Relaxed structures: Al5As3Sb2

In Al5As3Sb2, one As atom in 15 (site 1 of 2) was replaced by Si or Te. All runs used one cell of 50 atoms, in which the atoms and the lattice relaxed.

Al5As3Sb2 (Cm), relaxed in r2SCAN:
{"group": "Cm", "cell": {"a": 7.18, "b": 20.833, "c": 4.153, "beta": 125.33}, "sites": [["Al", "2a", 0.4874, 0.5, 0.9874], ["Al", "4b", 0.0216, 0.1924, 0.0216], ["Al", "4b", 0.4866, 0.0931, 0.9866], ["As", "2a", 0.2485, 0.5, 0.2485], ["As", "4b", 0.2502, 0.0932, 0.2502], ["Sb", "4b", 0.2487, 0.3029, 0.2487]]}

Al5As3Sb2 (Cm), relaxed in PBEsol:
{"group": "Cm", "cell": {"a": 7.166, "b": 20.793, "c": 4.146, "beta": 125.34}, "sites": [["Al", "2a", 0.4868, 0.5, 0.9868], ["Al", "4b", 0.0218, 0.1923, 0.0217], ["Al", "4b", 0.4866, 0.0931, 0.9866], ["As", "2a", 0.2488, 0.5, 0.2488], ["As", "4b", 0.2505, 0.093, 0.2505], ["Sb", "4b", 0.2483, 0.3029, 0.2483]]}

Al5As3Sb2 (started in Cm), relaxed in HSE06:
{"group": "Imm2", "cell": {"a": 4.153, "b": 20.822, "c": 5.859}, "sites": [["Al", "2b", 0, 0.5, 0.0126], ["Al", "4d", 0, 0.0932, 0.0133], ["Al", "4d", 0, 0.3074, 0.9787], ["As", "2a", 0, 0, 0.7516], ["As", "4d", 0, 0.4067, 0.7498], ["Sb", "4d", 0, 0.1971, 0.7511]]}

Si substituting for As (site 1 of 2) in Al5As3Sb2 (Cm), 1 in 15, relaxed in r2SCAN:
50
Lattice="8.2512 0.0006 -5.8623 4.1512 -0.0021 11.7609 -6.2008 -10.4343 -2.9476" pbc="T T T"
As -0.013 -10.428 -7.329
Sb 4.116 -6.317 -7.319
Al -0.018 -8.497 -5.796
As -2.084 -8.493 -4.402
As 2.05 -8.489 -4.405
Sb 6.192 -4.122 -4.376
Al 2.059 -6.419 -3.081
Al 2.062 -10.43 -2.862
Al 6.199 -1.933 -2.853
As -4.133 -10.426 -1.455
As 4.115 -10.434 -1.461
As 4.133 -1.944 -1.465
As 8.261 -1.941 -1.455
Sb -0.01 -6.329 -1.436
Sb 4.115 -6.317 -1.44
Al 0.018 -3.98 -0.184
Al 4.121 -4.005 -0.13
Al 8.262 -4.016 -0.135
Al -4.122 -8.497 0.075
Al 0.009 -8.51 0.078
Al 4.147 -8.507 0.084
Al 0.009 -0.043 0.05
Al 4.128 -0.005 0.087
As -2.06 -8.493 1.473
As 2.075 -8.496 1.473
As 6.197 -8.485 1.494
Sb 2.049 -4.129 1.501
Sb 6.194 -4.109 1.493
As 6.198 -0.008 1.49
Al -2.059 -6.426 2.797
Al 2.081 -6.432 2.808
Al 6.205 -6.415 2.803
Al 2.074 -1.938 3.014
Al 6.194 -1.94 3.032
Al 10.373 -1.929 3.059
Sb 0.003 -6.327 4.423
Sb 4.142 -6.323 4.439
As 4.131 -1.945 4.422
As 8.256 -1.943 4.414
Al 8.29 -4.005 5.742
Al 4.147 -4.013 5.752
Al 0.003 -8.506 5.957
Al 4.141 -0.004 5.969
Al 8.279 -0.008 5.966
Sb 2.064 -4.107 7.365
Sb 6.216 -4.106 7.382
As 6.214 -0.005 7.363
Al 2.092 -6.416 8.672
Al 6.18 -1.928 8.942
Si 4.133 -1.944 10.293

Si substituting for As (site 1 of 2) in Al5As3Sb2 (Cm), 1 in 15, relaxed in PBEsol:
50
Lattice="8.234 0.0024 -5.8513 4.1418 -0.0037 11.7378 -6.1885 -10.4103 -2.9398" pbc="T T T"
As -0.012 -10.403 -7.317
Sb 4.107 -6.3 -7.301
Al -0.02 -8.476 -5.782
As -2.081 -8.476 -4.392
As 2.045 -8.471 -4.397
Sb 6.184 -4.114 -4.367
Al 2.051 -6.403 -3.073
Al 2.055 -10.404 -2.854
Al 6.187 -1.93 -2.849
As -4.127 -10.402 -1.452
As 4.125 -1.936 -1.467
As 8.244 -1.932 -1.456
Sb -0.01 -6.312 -1.428
Sb 4.106 -6.302 -1.433
Al 0.015 -3.965 -0.185
Al 4.11 -3.993 -0.13
Al 8.244 -4.004 -0.138
Al -4.113 -8.476 0.078
Al 0.008 -8.489 0.079
Al 4.138 -8.487 0.084
Al 0.009 -0.045 0.056
Al 4.119 -0.006 0.09
As -2.056 -8.478 1.471
As 2.071 -8.48 1.468
As 6.183 -8.473 1.494
Sb 2.042 -4.121 1.499
Sb 6.18 -4.1 1.491
As 6.184 -0.008 1.485
As 10.292 -0.001 1.481
Al -2.057 -6.413 2.793
Al 2.076 -6.419 2.803
Al 6.191 -6.401 2.798
Al 2.07 -1.935 3.008
Al 6.179 -1.937 3.026
Al 10.35 -1.922 3.053
Sb 0.003 -6.314 4.418
Sb 4.133 -6.307 4.434
As 4.122 -1.939 4.412
As 8.24 -1.936 4.401
Al 4.137 -4.002 5.745
Al 8.272 -3.993 5.733
Al 0.001 -8.488 5.947
Al 4.133 -0.005 5.961
Al 8.263 -0.008 5.955
As 6.203 -0.008 7.345
Sb 2.056 -4.098 7.355
Sb 6.205 -4.096 7.371
Al 2.087 -6.402 8.657
Al 6.167 -1.923 8.925
Si 4.126 -1.935 10.266

Si substituting for As (site 1 of 2) in Al5As3Sb2 (Cm), 1 in 15, relaxed in HSE06:
50
Lattice="8.2286 0.001 -5.8917 4.1192 -0.0021 11.7908 -6.1738 -10.434 -2.9477" pbc="T T T"
As -0.001 -10.425 -7.347
Sb 4.118 -6.317 -7.347
Al -0.014 -8.5 -5.814
As -2.068 -8.494 -4.411
As 2.05 -8.488 -4.421
Sb 6.18 -4.125 -4.391
Al 2.05 -6.415 -3.099
Al 2.058 -10.428 -2.873
Al 6.175 -1.934 -2.872
As -4.117 -10.424 -1.45
As 4.119 -1.941 -1.477
As 8.233 -1.941 -1.469
Sb -0.004 -6.327 -1.435
Sb 4.101 -6.32 -1.443
Al 0.004 -3.973 -0.198
Al 8.232 -4.017 -0.152
Al 4.098 -4.003 -0.147
Al -4.108 -8.496 0.08
Al 0.007 -8.506 0.078
Al 4.128 -8.505 0.08
Al 0.002 -0.048 0.053
Al 4.109 -0.008 0.082
As -2.053 -8.494 1.484
As 2.067 -8.498 1.478
As 6.174 -8.488 1.495
Sb 2.037 -4.129 1.504
Sb 6.168 -4.109 1.492
As 6.173 -0.007 1.488
As 10.277 0 1.48
Al -2.063 -6.424 2.807
Al 2.065 -6.43 2.807
Al 6.177 -6.417 2.797
Al 2.062 -1.937 3.019
Al 6.169 -1.939 3.033
Al 10.334 -1.926 3.055
Sb -0.001 -6.33 4.442
Sb 4.123 -6.323 4.448
As 4.112 -1.946 4.432
As 8.226 -1.941 4.416
Al 8.25 -4.008 5.739
Al 4.124 -4.018 5.759
Al -0.01 -8.51 5.974
Al 4.118 -0.001 5.983
Al 8.239 -0.007 5.974
Sb 2.051 -4.105 7.393
Sb 6.193 -4.104 7.399
As 6.186 -0.004 7.375
Al 2.071 -6.418 8.69
Al 6.134 -1.925 8.955
Si 4.113 -1.937 10.32

Te substituting for As (site 1 of 2) in Al5As3Sb2 (Cm), 1 in 15, relaxed in r2SCAN:
50
Lattice="8.3612 -0.0013 -5.8567 4.1821 0.0025 11.7155 -6.2716 -10.4315 -2.9316" pbc="T T T"
Al 2.093 -10.25 -8.582
Sb 4.177 -6.337 -7.321
Al -0.003 -8.48 -5.758
As -2.093 -8.485 -4.4
As 2.09 -8.486 -4.405
Sb 6.232 -4.113 -4.358
Al 2.106 -6.431 -3.053
Al 2.302 -1.939 -2.973
Al -2.081 -10.415 -2.853
Al 2.076 -10.42 -2.864
Al 6.306 -1.928 -2.836
As 4.168 -10.403 -1.487
Sb -0.001 -6.377 -1.482
Sb 4.181 -6.331 -1.451
As 4.235 -1.939 -1.451
As 8.372 -1.94 -1.462
As -4.156 -10.421 -1.445
Al 4.193 -4.024 -0.132
Al 8.35 -4.021 -0.143
Al 0.002 -4.207 0.003
Al -4.172 -8.488 0.102
Al -0.003 -8.52 0.091
Al 4.17 -8.494 0.093
As 6.272 -8.461 1.448
As -2.087 -8.488 1.463
As 2.089 -8.478 1.454
Sb 2.131 -4.109 1.499
Sb 6.275 -4.102 1.468
As 6.27 -0.004 1.464
Al -2.096 -6.433 2.814
Al 2.1 -6.425 2.817
Al 6.268 -6.399 2.802
Al 10.244 -1.939 2.885
Al 2.095 -10.408 2.989
Al 2.085 -1.927 3.026
Al 6.24 -1.934 3.004
As 0.01 -10.399 4.371
As 4.163 -10.415 4.413
Sb -0.001 -6.326 4.392
Sb 4.187 -6.321 4.407
As 4.17 -1.937 4.387
As 8.308 -1.938 4.401
Al 4.178 -4.003 5.718
Al 8.365 -4.029 5.707
Al 0.009 -8.484 5.946
Al 4.178 -0.001 5.927
Sb 2.082 -4.134 7.3
Sb 6.277 -4.135 7.301
Al 2.076 -6.424 8.66
Te 4.182 -1.951 10.239

Te substituting for As (site 1 of 2) in Al5As3Sb2 (Cm), 1 in 15, relaxed in PBEsol:
50
Lattice="8.3437 -0.0011 -5.8458 4.1736 0.0021 11.6941 -6.2586 -10.4114 -2.9261" pbc="T T T"
Al 2.088 -10.231 -8.567
Sb 4.166 -6.327 -7.305
Al -0.002 -8.464 -5.747
As -2.088 -8.471 -4.394
As 2.086 -8.474 -4.399
Sb 6.214 -4.103 -4.346
Al 2.103 -6.42 -3.049
Al 2.293 -1.937 -2.966
Al 2.073 -10.399 -2.855
Al -2.077 -10.392 -2.846
Al 6.293 -1.924 -2.828
As 4.162 -10.38 -1.486
Sb -0.001 -6.365 -1.48
As 8.355 -1.933 -1.457
As -4.146 -10.402 -1.444
Sb 4.174 -6.32 -1.445
As 4.226 -1.932 -1.446
Al 4.186 -4.016 -0.133
Al 8.333 -4.013 -0.142
Al 0.001 -4.197 0.005
Al -4.164 -8.474 0.103
Al -0.004 -8.503 0.091
Al 4.16 -8.478 0.094
As 2.083 -8.462 1.449
As 6.259 -8.447 1.44
As -2.082 -8.475 1.459
Sb 2.13 -4.099 1.5
Sb 6.262 -4.095 1.469
As 6.257 -0.004 1.46
Al -2.091 -6.421 2.806
Al 2.096 -6.412 2.81
Al 6.254 -6.39 2.795
Al 10.226 -1.936 2.882
Al 2.09 -10.385 2.986
Al 2.079 -1.924 3.022
Al 6.228 -1.93 2.999
As 0.007 -10.377 4.362
As 4.151 -10.396 4.404
Sb -0.001 -6.313 4.385
Sb 4.178 -6.31 4.4
As 4.162 -1.93 4.376
As 8.29 -1.931 4.396
Al 4.17 -3.995 5.703
Al 8.346 -4.022 5.694
Al 0.011 -8.467 5.936
Al 4.171 -0.001 5.916
Sb 2.081 -4.129 7.288
Sb 6.262 -4.13 7.289
Al 2.071 -6.413 8.644
Te 4.174 -1.946 10.22

Te substituting for As (site 1 of 2) in Al5As3Sb2 (Cm), 1 in 15, relaxed in HSE06:
50
Lattice="8.3516 -0.0015 -5.8596 4.1716 0.0019 11.7132 -6.261 -10.439 -2.9287" pbc="T T T"
Al 2.093 -10.255 -8.585
As -0.017 -10.426 -7.298
Sb 4.175 -6.341 -7.322
Al 0.001 -8.481 -5.761
As -2.087 -8.489 -4.397
As 2.09 -8.491 -4.402
Sb 6.225 -4.117 -4.36
Al 2.103 -6.431 -3.053
Al -2.078 -10.423 -2.854
Al 2.075 -10.43 -2.866
Al 6.294 -1.935 -2.841
As 4.165 -10.411 -1.483
Sb 0.001 -6.379 -1.482
Sb 4.177 -6.335 -1.453
As 8.361 -1.945 -1.463
As -4.15 -10.43 -1.44
As 4.226 -1.945 -1.45
Al 4.186 -4.032 -0.131
Al 8.339 -4.028 -0.144
Al 0.001 -4.211 0.003
Al -4.168 -8.49 0.099
Al -0.003 -8.52 0.088
Al 4.164 -8.495 0.087
As 6.262 -8.463 1.445
As -2.084 -8.491 1.465
As 2.086 -8.483 1.456
Sb 2.128 -4.114 1.499
Sb 6.266 -4.106 1.466
As 6.261 -0.004 1.465
Al -2.093 -6.434 2.815
Al 2.095 -6.426 2.816
Al 6.258 -6.401 2.801
Al 10.233 -1.947 2.88
Al 2.091 -10.419 2.988
Al 2.081 -1.935 3.022
Al 6.232 -1.94 2.997
As 0.007 -10.407 4.375
Sb -0.002 -6.329 4.392
Sb 4.179 -6.325 4.405
As 4.164 -1.941 4.387
As 8.298 -1.944 4.4
Al 4.169 -4.012 5.716
Al 8.351 -4.037 5.705
Al 0.006 -8.485 5.942
Al 4.17 0.001 5.922
Sb 2.078 -4.14 7.3
Sb 6.265 -4.141 7.297
Al 2.071 -6.426 8.66
Al 6.468 -1.945 8.735
Te 4.174 -1.955 10.241
